Crystal record: TiMoCAs (P63mc)

TiMoCAs was derived from TiNbCAs (P63mc) by replacing Nb by Mo.

r2SCAN: meta-GGA DFT (our DFT code), gave the structure
HSE06: hybrid DFT (our DFT code), relaxed for itself

Computing times, on virtual CPUs of a shared AMD EPYC server
Method | k-points | One run
r2SCAN (our DFT code) | 14×14×3 | 60 s on 1 CPU
r2SCAN+SOC (our DFT code) | 14×14×3 | 2.6 min on 2 CPUs
r2SCAN-L (VASP) | 14×14×3 | not given
HSE06 (our DFT code) | 11×11×3 | 54 s on 6 CPUs
HSE12+SOC (our DFT code) | 11×11×3 | 2.9 min on 16 CPUs
One run is the wall time to compute the 8-atom cell from scratch, at fixed geometry with those k-points, plus any analysis of its bands, orbitals and charges, which differs between methods.

The formation energy's elemental references include diamond-cubic C. The resistivity is only the part that phonons cause in a perfect, ordered crystal, by the Boltzmann equation with harmonic phonons and no thermal expansion. In tests, half of 74 compounds measured 1.1 to 2 times r2SCAN's value, or 1.2 to 2.1 times PBEsol's, in part from their defects. A quarter measured more, carbides often several times as much, and a few about a third less than was computed. The mean over directions is the inverse of the mean conductivity, and is near a polycrystal's value. HSE06 tends to make a metal's bands too wide and its moments too large, so a GGA is often nearer to measurement.

data_TiMoCAs
_symmetry_space_group_name_H-M 'P63mc'
_symmetry_Int_Tables_number 186
_cell_length_a 3.222
_cell_length_b 3.222
_cell_length_c 11.734
_cell_angle_alpha 90
_cell_angle_beta 90
_cell_angle_gamma 120
loop_
_atom_site_label
_atom_site_fract_x
_atom_site_fract_y
_atom_site_fract_z
C1 0 0 0.4063
Ti1 0.6667 0.3333 0.4974
As1 0.6667 0.3333 0.1559
Mo1 0.3333 0.6667 0.3113

Property | Method and value
Formation energy (eV/atom) | r2SCAN gives −0.667, HSE06 gives −0.657
Volume per atom (Å³) | r2SCAN gives 13.19, HSE06 gives 12.90
Resistivity from phonons at 300 K (mean over directions), in μΩ cm | r2SCAN gives 36.5

It has no band gap in r2SCAN, and the states at the Fermi level are mainly Mo d and Ti d. It has none in HSE06 or HSE12+SOC either.

At 0 K, r2SCAN finds no imaginary vibration in a supercell of 400 atoms, though the machine-learned potential PET-MAD-S 1.6 finds it unstable, with imaginary vibration in a supercell of 32 atoms (down to 70i cm⁻¹).